Computed properties of Bi2TaSbO8 (Immm)

Bi2TaSbO8 was modelled from BiNbO4 (Cmmm; itself made from VO2 by substitution) by replacing Nb by Sb, then replacing 50% of the Sb by Ta in an ordered pattern.

The geometry is from PBE (VASP, 520 eV cutoff) under symmetry constraints. Single-point runs followed with the hybrid HSEsol (VASP) and r2SCAN (VASP). Values from the machine-learned potential MACE-MPA-0 follow a separate relaxation.

Computing times, on virtual CPUs of a shared server
Method | k-points | One run
PBE (VASP) | 6×6×6 | 2.9 min on 2 CPUs
r2SCAN (VASP) | 6×6×6 | 9.4 min on 2 CPUs
HSEsol (VASP) | 3×3×3 | 12 min on 6 CPUs
MACE-MPA-0 | n/a | under 1 s on 1 CPU
One run is the wall time to compute the 12-atom cell from scratch, at fixed geometry with those k-points, plus any analysis of its bands, orbitals and charges, which differs between methods.

The HSEsol k-mesh misses a band edge, which was reached by a step of 0.19 eV along the PBE bands. Spin-orbit coupling is left out of the properties listed below, though the crystal holds Bi.

The crystal is orthorhombic (Immm). Its primitive cell in extended XYZ format, in Å:
12
Lattice="3.6058 -3.6977 3.2969 3.6058 3.6977 3.2969 -3.6058 3.6977 3.2969" pbc="T T T"
O 0 2.416 3.337
O 0 2.416 6.554
O 3.606 1.282 6.634
O 0 4.979 6.554
O 1.991 3.698 4.945
O 1.941 3.698 8.242
O 1.615 0 1.648
O 1.665 0 4.945
Ta 0 3.698 4.945
Sb 3.606 0 4.945
Bi 0 0 0.005
Bi 0 0 3.292

Ta has 6 O at 1.99 to 2.06 Å; Bi has 6 O at 2.30 to 2.42 Å; Sb has 6 O at 1.94 to 2.12 Å.

At 0 K, PBE finds it unstable, with imaginary vibration at the zone centre (down to 104i cm⁻¹).

Band gap (eV): PBE gives 0.29, HSEsol gives 1.25, r2SCAN gives 0.60
Formation energy (eV/atom): PBE gives −1.667, MACE-MPA-0 gives −1.865
Volume per atom (Å³): PBE gives 14.65, MACE-MPA-0 gives 14.68
Bulk modulus (GPa): PBE gives 146, MACE-MPA-0 gives 149
Harmonic-mean electron mass (m_e): r2SCAN gives 0.393
Harmonic-mean hole mass (m_e): r2SCAN gives 1.51